W2Ru5 (R-3m)

W2Ru5 was modelled from Mo2Ru5 (R-3m; itself made from Ru by substitution) by replacing Mo by W.

Method
Our DFT code relaxed the cell in r2SCAN, with our DFT code's soft PAW datasets, plane waves to 500 eV, Gaussian smearing of 0.1 eV. A copy was also relaxed with the hybrid HSE06 (our DFT code), PBEsol (our DFT code) and the machine-learned potential PET-OMAD-S.

Computing times, on virtual CPUs of a shared AMD EPYC server
Method | k-points | One run
r2SCAN (our DFT code) | 15×15×15 | 2.4 min on 2 CPUs
r2SCAN (VASP) | 15×15×15 | not given
PBEsol (our DFT code) | 15×15×15 | 3.2 min on 1 CPU
r2SCAN+SOC (our DFT code) | 15×15×15 | 1.7 min on 6 CPUs
HSE06 (our DFT code) | 12×12×12 | 56 s on 16 CPUs
PET-OMAD-S | n/a | under 1 s on 1 CPU
One run is the wall time to compute the 7-atom cell from scratch, at fixed geometry with those k-points, plus any analysis of its bands, orbitals and charges, which differs between methods.

HSE06 tends to make a metal's bands too wide and its moments too large, so a GGA is often nearer to measurement. The density of states is a broadened average over interpolated bands, and can be 20% or more from the value at the Fermi level itself.

Structure
The crystal is trigonal (R-3m). Its primitive cell in extended XYZ format, in Å:
7
Lattice="2.7267 0 0 -1.3633 -2.3614 0 0 1.5742 -15.5323" pbc="T T T"
W 1.363 -0.787 -12.2
W 0 0 -3.332
Ru 0 0 -9.931
Ru 1.363 0.787 -14.416
Ru 0 -1.574 -1.117
Ru 1.363 -0.787 -5.601
Ru 1.363 0.787 -7.766

Properties
Property | r2SCAN | HSE06 | PBEsol | PET-OMAD-S
Formation energy (eV/atom) | 0.182 | 0.217 | 0.161 | 0.151
Volume per atom (Å³) | 14.29 | 14.07 | 14.10 | 14.10
Bulk modulus (GPa) | n/a | n/a | 326 | 312
Density of states at E_F (states/eV per atom) | 1.07 | 0.86 | 1.11 | n/a
Shear modulus (GPa) | n/a | n/a | 157 | 138
Debye temperature from elasticity (K) | n/a | n/a | 450 | 422

It has no band gap in r2SCAN, and the states at the Fermi level are mainly Ru d. It has none in HSE06 either.

Stability
At 0 K, PET-OMAD-S finds no imaginary vibration at the zone centre. In r2SCAN it is unstable against its elements.